Relaxed structures: TiNbGe4

The amount of Ta in TiNbGe4 was varied, by putting it in place of one Nb atom in cells of 36 and 24 atoms. In each cell the atoms and the lattice relaxed.

Ta substituting for Nb in TiNbGe4 (F222), 16.7% Ta, relaxed in r2SCAN (VASP):
{"group": "C222", "cell": {"a": 8.808, "b": 15.07, "c": 8.673}, "sites": [["Ge", "4i", 0, 0, 0.165], ["Ge", "4j", 0, 0.5, 0.3352], ["Ge", "4k", 0.25, 0.25, 0.5905], ["Ge", "4k", 0.25, 0.25, 0.9101], ["Ge", "8l", 0, 0.1669, 0.3351], ["Ge", "8l", 0.0002, 0.3335, 0.8353], ["Ge", "8l", 0.2499, 0.0835, 0.4099], ["Ge", "8l", 0.25, 0.4168, 0.0901], ["Nb", "2b", 0, 0.5, 0], ["Nb", "4g", 0, 0.1665, 0], ["Nb", "4h", 0, 0.3333, 0.5], ["Ta", "2d", 0, 0, 0.5], ["Ti", "4k", 0.25, 0.25, 0.2498], ["Ti", "8l", 0.2496, 0.0833, 0.7494]]}

Ta substituting for Nb in TiNbGe4 (F222), 16.7% Ta, relaxed in PBEsol (VASP):
{"group": "C222", "cell": {"a": 8.796, "b": 14.976, "c": 8.574}, "sites": [["Ge", "4i", 0, 0, 0.1658], ["Ge", "4j", 0, 0.5, 0.3341], ["Ge", "4k", 0.25, 0.25, 0.5889], ["Ge", "4k", 0.25, 0.25, 0.9116], ["Ge", "8l", 0.0001, 0.1669, 0.334], ["Ge", "8l", 0.0002, 0.3335, 0.8342], ["Ge", "8l", 0.2499, 0.4164, 0.4114], ["Ge", "8l", 0.25, 0.4167, 0.0885], ["Nb", "2b", 0, 0.5, 0], ["Nb", "4g", 0, 0.1665, 0], ["Nb", "4h", 0, 0.3333, 0.5], ["Ta", "2d", 0, 0, 0.5], ["Ti", "4k", 0.25, 0.25, 0.2498], ["Ti", "8l", 0.2496, 0.0833, 0.7494]]}

Ta substituting for Nb in TiNbGe4 (F222), 25% Ta, relaxed in r2SCAN (VASP):
{"group": "I222", "cell": {"a": 8.68, "b": 8.806, "c": 10.044}, "sites": [["Ge", "4e", 0.1646, 0.5, 0.5], ["Ge", "4f", 0.1649, 0.5, 0], ["Ge", "8k", 0.0903, 0.2499, 0.3747], ["Ge", "8k", 0.0904, 0.25, 0.8752], ["Ge", "8k", 0.1648, 0.0001, 0.2498], ["Nb", "2a", 0, 0, 0], ["Nb", "4j", 0, 0.5, 0.2498], ["Ta", "2c", 0, 0, 0.5], ["Ti", "8k", 0.2494, 0.2496, 0.6248]]}

Ta substituting for Nb in TiNbGe4 (F222), 25% Ta, relaxed in PBEsol (VASP):
{"group": "I222", "cell": {"a": 8.58, "b": 8.795, "c": 9.979}, "sites": [["Ge", "4e", 0.1659, 0.5, 0.5], ["Ge", "4f", 0.166, 0.5, 0], ["Ge", "8k", 0.0886, 0.2501, 0.3747], ["Ge", "8k", 0.0886, 0.25, 0.8752], ["Ge", "8k", 0.1659, 0.0002, 0.2497], ["Nb", "2a", 0, 0, 0], ["Nb", "4j", 0, 0.5, 0.2498], ["Ta", "2c", 0, 0, 0.5], ["Ti", "8k", 0.2494, 0.2495, 0.6248]]}
